LaCoO2Se (Pmm2)

This crystal was modelled from BiCoO2S (Pmm2; itself made from BiCoO3 by substitution) by replacing Bi by La, then replacing S by Se.

How was it computed?
VASP relaxed the cell in PBE, with PBE PAW potentials (O, Co, Se, La), a 520 eV cutoff, Gaussian smearing of 0.1 eV. That geometry also served for LDA+U (GPAW; U = 3.3 eV on Co 3d). A copy was also relaxed with the machine-learned potential CHGNet 0.3.0.

Computing times, on virtual CPUs of a shared server
Method | k-points | One run
PBE (VASP) | 10×10×6 | not given
LDA+U (GPAW) | 10×10×6 | 4.9 min on 2 CPUs
r2SCAN (VASP) | 10×10×6 | not given
CHGNet 0.3.0 | n/a | under 1 s on 1 CPU
One run is the wall time to compute the 5-atom cell from scratch, at fixed geometry with those k-points, plus any analysis of its bands, orbitals and charges, which differs between methods.

A machine-learned potential finds that this structure, once disturbed, distorts and gains at least 15 meV per atom. The properties listed below are for a state with no moment on Co. The density of states is a broadened average over interpolated bands, and can be 20% or more from the value at the Fermi level itself.

What does the calculation predict?
Property | Method and value
Formation energy (eV/atom) | PBE gives −1.744
Volume per atom (Å³) | PBE gives 16.21, CHGNet 0.3.0 gives 17.16
Density of states at E_F (states/eV per atom) | PBE gives 0.59, LDA+U gives 0.40
Highest phonon at Γ (cm⁻¹) | CHGNet 0.3.0 gives 496

It has no band gap in PBE, and the states at the Fermi level are mainly Co d. Local-orbital PBEsol in the program SIESTA disagrees on the highest TO phonon at Γ, giving 626 cm⁻¹.

What is known of its stability?
At 0 K, local-orbital PBEsol in the program SIESTA finds no imaginary vibration at the zone centre, though CHGNet 0.3.0 finds almost no stiffness against one strain.

Where are the atoms?
Orthorhombic, Pmm2 (No. 25), with a = 3.476 Å, b = 3.719 Å, c = 6.270 Å
O 1d (1/2, 1/2, 0.923), 1c (1/2, 0, 0.188)
Se 1b (0, 1/2, 0.489)
Co 1d (1/2, 1/2, 0.248)
La 1a (0, 0, 0.923)